Crystal record: La4HfAs5 (I4)

The starting structure is a calculated one from the Alexandria database (agm006132227).

We optimised the atoms and lattice with plane-wave r2SCAN in our DFT code, keeping the symmetry. For comparison we relaxed it with PBEsol (our DFT code) and the machine-learned potential PET-OMat-S.

Computing times, on virtual CPUs of a shared AMD EPYC server
Method | k-points | One run
r2SCAN (our DFT code) | 6×6×6 | 2.6 min on 1 CPU
r2SCAN (VASP) | 6×6×6 | not given
PBEsol (our DFT code) | 6×6×6 | 1.7 min on 1 CPU
MS1 (VASP) | 6×6×6 | not given
r2SCAN+SOC (our DFT code) | 6×6×6 | 2.3 min on 4 CPUs
HSE06 (our DFT code) | 6×6×6 | 1.9 min on 12 CPUs
PET-OMat-S | n/a | under 1 s on 1 CPU
One run is the wall time to compute the 10-atom cell from scratch, at fixed geometry with those k-points, plus any analysis of its bands, orbitals and charges, which differs between methods.

The density of states is a broadened average over interpolated bands, and can be 20% or more from the value at the Fermi level itself.

data_La4HfAs5
_symmetry_space_group_name_H-M 'I4'
_symmetry_Int_Tables_number 79
_cell_length_a 9.496
_cell_length_b 9.496
_cell_length_c 6.093
_cell_angle_alpha 90
_cell_angle_beta 90
_cell_angle_gamma 90
loop_
_atom_site_label
_atom_site_fract_x
_atom_site_fract_y
_atom_site_fract_z
As1 0 0 0.0217
As2 0.0938 0.2787 0.4993
La1 0.0957 0.3005 0.0002
Hf1 0 0 0.4727

At 0 K, PET-OMat-S finds no imaginary vibration in a supercell of 80 atoms.

Formation energy (eV/atom): r2SCAN gives −1.649, PBEsol gives −1.392, PET-OMat-S gives −1.405
Volume per atom (Å³): r2SCAN gives 27.47, PBEsol gives 26.27, PET-OMat-S gives 27.42
Bulk modulus (GPa): PET-OMat-S gives 66
Density of states at E_F (states/eV per atom): r2SCAN gives 0.23, PBEsol gives 0.24

It has no band gap in r2SCAN. It has none in HSE06 either.